Relaxed structures: Zn6S5Se

One point defect at a time was put into Zn6S5Se: S vacancy (site 2 of 5); S vacancy (site 3 of 5); Zn vacancy (site 6 of 6). The perfect cell has 36 atoms. Its lattice was held, and the atoms relaxed.

A neutral S vacancy (site 2 of 5) in Zn6S5Se (P3m1), 36-atom cell, relaxed in PBEsol (VASP):
35
Lattice="5.7291 -3.3077 0 0 -6.6153 0 0 0 -18.7535" pbc="T T T"
Zn 3.794 -6.601 -18.705
Zn 1.888 -3.289 -18.703
Zn 5.702 -3.298 -18.703
S 3.761 -6.581 -16.363
S 5.642 -3.286 -16.357
S 1.848 -3.242 -16.357
Zn 5.685 -7.692 -15.599
Zn 1.84 -7.637 -15.546
Zn 3.715 -4.39 -15.547
S 5.656 -7.675 -13.272
S 1.803 -7.571 -13.2
S 3.639 -4.39 -13.2
Zn 3.718 -8.75 -12.57
Zn 5.618 -5.459 -12.57
Zn 1.731 -5.408 -12.104
S 3.833 -2.315 -10.257
S 0.102 -2.163 -10.256
Zn 0.353 -6.335 -9.768
Zn 1.842 -3.759 -9.771
Zn 4.2 -6.836 -9.399
Se 0.106 -6.631 -7.245
Se 1.976 -3.392 -7.247
Se 3.848 -6.632 -7.049
Zn 3.892 -2.294 -6.254
Zn 0.113 -2.225 -6.254
Zn 1.896 -5.504 -6.131
S 0.036 -2.215 -3.908
S 3.846 -2.231 -3.908
S 1.933 -5.526 -3.834
Zn 0.007 -4.414 -3.09
Zn 3.859 -4.419 -3.09
Zn 1.937 -1.132 -3.09
S 3.8 -4.399 -0.75
S 1.891 -1.091 -0.75
S 5.707 -7.705 -0.746

A neutral S vacancy (site 3 of 5) in Zn6S5Se (P3m1), 36-atom cell, relaxed in PBEsol (VASP):
{"group": "P31m", "cell": {"a": 6.615, "c": 18.753}, "sites": [["S", "1a", 0, 0, 0.4537], ["S", "2b", "1/3", "2/3", 0.4585], ["S", "2b", "1/3", "2/3", 0.7939], ["S", "3c", 0, 0.3337, 0.1214], ["S", "3c", 0, 0.6652, 0.2892], ["S", "3c", 0, 0.6718, 0.9533], ["Se", "3c", 0, 0.3109, 0.6313], ["Zn", "1a", 0, 0, 0.3296], ["Zn", "1a", 0, 0, 0.7103], ["Zn", "2b", "1/3", "2/3", 0.3331], ["Zn", "2b", "1/3", "2/3", 0.6694], ["Zn", "3c", 0, 0.3274, 0.4996], ["Zn", "3c", 0, 0.3354, 0.9963], ["Zn", "3c", 0, 0.6662, 0.1642], ["Zn", "3c", 0, 0.6892, 0.8279]]}

A neutral Zn vacancy (site 6 of 6) in Zn6S5Se (P3m1), 36-atom cell, relaxed in PBEsol (VASP):
{"group": "P31m", "cell": {"a": 6.615, "c": 18.753}, "sites": [["S", "1a", 0, 0, 0.1206], ["S", "2b", "1/3", "2/3", 0.1247], ["S", "3c", 0, 0.3275, 0.964], ["S", "3c", 0, 0.3332, 0.2878], ["S", "3c", 0, 0.6665, 0.4526], ["S", "3c", 0, 0.667, 0.7983], ["Se", "1a", 0, 0, 0.624], ["Se", "2b", "1/3", "2/3", 0.624], ["Zn", "1a", 0, 0, 0.4926], ["Zn", "2b", "1/3", "2/3", 0.4927], ["Zn", "2b", "1/3", "2/3", 0.9984], ["Zn", "3c", 0, 0.3256, 0.1614], ["Zn", "3c", 0, 0.3334, 0.8427], ["Zn", "3c", 0, 0.6667, 0.6765], ["Zn", "3c", 0, 0.6669, 0.3272]]}
